Relaxed structures: ScRu

Biaxial strain was applied to ScRu in the (111) plane. Positive strain is tensile. The atoms and the rest of the lattice relaxed, so that the only stress is the imposed one.

ScRu (Pm-3m), +1% biaxial strain in the (111) plane, relaxed in PBEsol (VASP):
{"group": "R-3m", "cell": {"a": 4.526, "c": 5.432}, "sites": [["Ru", "3a", 0, 0, 0], ["Sc", "3b", 0, 0, 0.5]]}

ScRu (Pm-3m), +1% biaxial strain in the (111) plane, relaxed in PBE (Quantum ESPRESSO):
{"group": "R-3m", "cell": {"a": 4.586, "c": 5.502}, "sites": [["Ru", "3a", 0, 0, 0], ["Sc", "3b", 0, 0, 0.5]]}

ScRu (Pm-3m), +1% biaxial strain in the (111) plane, relaxed in LDA (SIESTA):
{"group": "R-3m", "cell": {"a": 4.488, "c": 5.38}, "sites": [["Ru", "3a", 0, 0, 0], ["Sc", "3b", 0, 0, 0.5]]}

ScRu (Pm-3m), +2% biaxial strain in the (111) plane, relaxed in PBEsol (VASP):
{"group": "R-3m", "cell": {"a": 4.571, "c": 5.378}, "sites": [["Ru", "3a", 0, 0, 0], ["Sc", "3b", 0, 0, 0.5]]}

ScRu (Pm-3m), +2% biaxial strain in the (111) plane, relaxed in PBE (Quantum ESPRESSO):
{"group": "R-3m", "cell": {"a": 4.631, "c": 5.448}, "sites": [["Ru", "3a", 0, 0, 0], ["Sc", "3b", 0, 0, 0.5]]}

ScRu (Pm-3m), +2% biaxial strain in the (111) plane, relaxed in LDA (SIESTA):
{"group": "R-3m", "cell": {"a": 4.532, "c": 5.324}, "sites": [["Ru", "3a", 0, 0, 0], ["Sc", "3b", 0, 0, 0.5]]}

ScRu (Pm-3m), +3% biaxial strain in the (111) plane, relaxed in PBEsol (VASP):
{"group": "R-3m", "cell": {"a": 4.616, "c": 5.327}, "sites": [["Ru", "3a", 0, 0, 0], ["Sc", "3b", 0, 0, 0.5]]}

ScRu (Pm-3m), +3% biaxial strain in the (111) plane, relaxed in PBE (Quantum ESPRESSO):
{"group": "R-3m", "cell": {"a": 4.677, "c": 5.396}, "sites": [["Ru", "3a", 0, 0, 0], ["Sc", "3b", 0, 0, 0.5]]}

ScRu (Pm-3m), +3% biaxial strain in the (111) plane, relaxed in r2SCAN (VASP):
{"group": "R-3m", "cell": {"a": 4.66, "c": 5.37}, "sites": [["Ru", "3a", 0, 0, 0], ["Sc", "3b", 0, 0, 0.5]]}

ScRu (Pm-3m), +3% biaxial strain in the (111) plane, relaxed in LDA (SIESTA):
{"group": "R-3m", "cell": {"a": 4.577, "c": 5.274}, "sites": [["Ru", "3a", 0, 0, 0], ["Sc", "3b", 0, 0, 0.5]]}

ScRu (Pm-3m), +3% biaxial strain in the (111) plane, other dimensions held, relaxed in PBEsol (VASP):
{"group": "R-3m", "cell": {"a": 4.616, "c": 5.489}, "sites": [["Ru", "3a", 0, 0, 0], ["Sc", "3b", 0, 0, 0.5]]}

ScRu (Pm-3m), +3% biaxial strain in the (111) plane, other dimensions held, relaxed in PBE (Quantum ESPRESSO):
{"group": "R-3m", "cell": {"a": 4.677, "c": 5.561}, "sites": [["Ru", "3a", 0, 0, 0], ["Sc", "3b", 0, 0, 0.5]]}

ScRu (Pm-3m), +3% biaxial strain in the (111) plane, other dimensions held, relaxed in LDA (SIESTA):
{"group": "R-3m", "cell": {"a": 4.577, "c": 5.442}, "sites": [["Ru", "3a", 0, 0, 0], ["Sc", "3b", 0, 0, 0.5]]}
